Magnetic moments of TbNi2B2 (C2/c)

The starting structure is Materials Project mp-30333.

VASP relaxed the atoms and the lattice in PBE, with PBE PAW potentials (B, Ni_pv, Tb_3), a 520 eV cutoff, Gaussian smearing of 0.1 eV and 7×7×5 k-points along the computed cell's own vectors. The spins are collinear and spin–orbit coupling is left out, so no moment has an orbital part. An atom's moment is the part within a sphere round it, so the atoms' moments needn't add up to the cell's.

Computing times, on virtual CPUs of a shared Intel Xeon server
Method | k-points | Work | Runs | Total CPU time
PBE (VASP) | 7×7×5 | 1 cell of 10 atoms, relaxed | 6 | 2.4 h
A total includes any relaxation, mostly from another method's geometry, and further runs for band edges, spin states, other properties or references, whose cells and meshes can differ.

The 4f electrons of Tb are frozen in the core, as in Tb³⁺, so no computed moment includes theirs. By Hund's rules the free ion has 9 μB, from spin and orbit together, and a crystal's field can lower that. The PBE formation energy is against the pure elements, each relaxed by the same method, and has no fitted corrections. In a test on known compounds, such values lay typically 0.05 eV per atom from measured enthalpies, and over 0.18 in one case of ten. It doesn't show whether the crystal is stable against other compounds.

The crystal is monoclinic, C2/c (No. 15), with a = 8.408 Å, b = 5.294 Å, c = 6.847 Å, β = 126.9°. These and the sites are of the conventional cell, and the computed one has 10 atoms.

Element | Site | Position | Spin moment in PBE, without the 4f electrons of Tb (μB)
B | 8f | 0.1706, 0.3249, 0.0244 | 0.00
Ni | 8f | 0.3737, 0.0943, 0.3001 | 0.00
Tb | 4e | 0, 0.1184, 1/4 | 0.00

Net spin moment of the 10-atom cell, without the 4f electrons of Tb: PBE gives 0.00 μB
Formation energy: PBE gives −0.556 eV/atom
Volume: PBE gives 12.19 Å³ per atom

In PBE the state given has no atom with a moment of 0.1 μB or more, and no gap or one of under 0.1 eV. Its spins started with sizes of 1.5 μB on Ni. The crystal was first relaxed from a start with parallel spins, and two other patterns of signs were then tried at that geometry. Both ended with much the same moments as the first. An order that wasn't tried may lie lower. The relaxation kept the symmetry of the atoms and their starting spins. Any distortions of under 0.02 Å were then averaged out.